Relaxed structures: TaNbN2

In TaNbN2, every N atom was replaced by C or P. Each began in the structure of TaNbN2, and the atoms and the lattice relaxed within its symmetry.

TaNbN2 (P3m1), unstable to distortion according to a learned potential, relaxed in PBE (VASP):
{"group": "P3m1", "cell": {"a": 3.131, "c": 15.267}, "sites": [["N", "1a", 0, 0, 0.0001], ["N", "1a", 0, 0, 0.5026], ["N", "1b", "1/3", "2/3", 0.1639], ["N", "1b", "1/3", "2/3", 0.664], ["N", "1c", "2/3", "1/3", 0.3333], ["N", "1c", "2/3", "1/3", 0.8362], ["Nb", "1a", 0, 0, 0.2501], ["Nb", "1a", 0, 0, 0.7495], ["Nb", "1b", "1/3", "2/3", 0.417], ["Ta", "1b", "1/3", "2/3", 0.9171], ["Ta", "1c", "2/3", "1/3", 0.0835], ["Ta", "1c", "2/3", "1/3", 0.5829]]}

TaNbC2 (P3m1), relaxed in PBE (VASP):
{"group": "P3m1", "cell": {"a": 3.169, "c": 15.516}, "sites": [["C", "1a", 0, 0, 0.501], ["C", "1a", 0, 0, 0], ["C", "1b", "1/3", "2/3", 0.1657], ["C", "1b", "1/3", "2/3", 0.6656], ["C", "1c", "2/3", "1/3", 0.3333], ["C", "1c", "2/3", "1/3", 0.8345], ["Nb", "1a", 0, 0, 0.2504], ["Nb", "1a", 0, 0, 0.7504], ["Nb", "1b", "1/3", "2/3", 0.416], ["Ta", "1b", "1/3", "2/3", 0.9159], ["Ta", "1c", "2/3", "1/3", 0.0838], ["Ta", "1c", "2/3", "1/3", 0.5836]]}

TaNbP2 (P3m1), unstable to distortion according to a learned potential, relaxed in PBE (VASP):
{"group": "P3m1", "cell": {"a": 3.596, "c": 17.721}, "sites": [["Nb", "1a", 0, 0, 0.2606], ["Nb", "1a", 0, 0, 0.7379], ["Nb", "1b", "1/3", "2/3", 0.4059], ["P", "1a", 0, 0, 0.0005], ["P", "1a", 0, 0, 0.5019], ["P", "1b", "1/3", "2/3", 0.1652], ["P", "1b", "1/3", "2/3", 0.6666], ["P", "1c", "2/3", "1/3", 0.3334], ["P", "1c", "2/3", "1/3", 0.8357], ["Ta", "1b", "1/3", "2/3", 0.9264], ["Ta", "1c", "2/3", "1/3", 0.074], ["Ta", "1c", "2/3", "1/3", 0.5918]]}

TaNbC2 (P3m1), held on the lattice of TaNbN2, relaxed in PBE (VASP):
{"group": "P3m1", "cell": {"a": 3.132, "c": 15.264}, "sites": [["C", "1a", 0, 0, 0], ["C", "1a", 0, 0, 0.5008], ["C", "1b", "1/3", "2/3", 0.166], ["C", "1b", "1/3", "2/3", 0.6657], ["C", "1c", "2/3", "1/3", 0.3333], ["C", "1c", "2/3", "1/3", 0.8342], ["Nb", "1a", 0, 0, 0.2504], ["Nb", "1a", 0, 0, 0.7503], ["Nb", "1b", "1/3", "2/3", 0.416], ["Ta", "1b", "1/3", "2/3", 0.916], ["Ta", "1c", "2/3", "1/3", 0.0838], ["Ta", "1c", "2/3", "1/3", 0.5835]]}
